Crystal record: Pb3Sn2SSe4 (I4/mmm)

The starting structure is that of PbSe (Fm-3m), with 2/5 of the Pb replaced by Sn and 1/5 of the Se replaced by S in one ordered arrangement.

Structure relaxed by r2SCAN in our DFT code. Relaxed separately: PBEsol (our DFT code) and the machine-learned potential MACE-MPA-0.

Computing times, on virtual CPUs of a shared AMD EPYC server
Method | k-points | One run
r2SCAN (our DFT code) | 6×6×6 | 75 s on 1 CPU
r2SCAN (VASP) | 6×6×6 | not given
PBEsol (our DFT code) | 6×6×6 | 49 s on 1 CPU
r2SCAN+rVV10 (our DFT code) | 6×6×6 | 42 s on 1 CPU
HSE06 (our DFT code) | 4×4×4 | 58 s on 4 CPUs
MACE-MPA-0 | n/a | under 1 s on 1 CPU
One run is the wall time to compute the 10-atom cell from scratch, at fixed geometry with those k-points, plus any analysis of its bands, orbitals and charges, which differs between methods. Semilocal runs correct the energies, forces and stresses of HSE06 (our DFT code) for a coarse k-mesh, and a single run's time leaves them out.

The formation energy's elemental references include the S8 molecule.

The crystal is tetragonal (I4/mmm). Its primitive cell in fractional coordinates:
a, b, c = 4.297, 4.297, 15.49 Å; α, β, γ = 97.97°, 82.03°, 90°
S 0.5 0.5 0
Se 0.0996 0.9004 0.8008
Se 0.9004 0.0996 0.1992
Se 0.3033 0.6967 0.3935
Se 0.6967 0.3033 0.6065
Sn 0.5972 0.4028 0.8057
Sn 0.4028 0.5972 0.1943
Pb 0.2 0.8 0.6
Pb 0 0 0
Pb 0.8 0.2 0.4

Sn has 1 S at 2.95 and 5 Se at 3.03 to 3.04 Å.

The polar vibrations of monochalcogenides of Ge, Sn or Pb are sensitive to the pseudopotential, the basis and, with a narrow gap or none, the k-mesh. Under one functional, two programs can differ on them by tens of cm⁻¹, and even on whether the cell is stable, so a difference between methods needn't come from the functional. At 0 K, PBEsol finds no imaginary vibration at the zone centre, though MACE-MPA-0 finds it unstable, with imaginary vibration at the zone centre (down to 43i cm⁻¹).

Property | r2SCAN | PBEsol | MACE-MPA-0
Formation energy (eV/atom) | −0.566 | −0.502 | −0.508
Volume per atom (Å³) | 28.04 | 26.96 | 28.67
Bulk modulus (GPa) | n/a | 56 | n/a
Shear modulus (GPa) | n/a | 28 | n/a
Debye temperature from elasticity (K) | n/a | 215 | n/a
Highest TO phonon at Γ (cm⁻¹) | n/a | 154 | 178

It has no band gap in r2SCAN.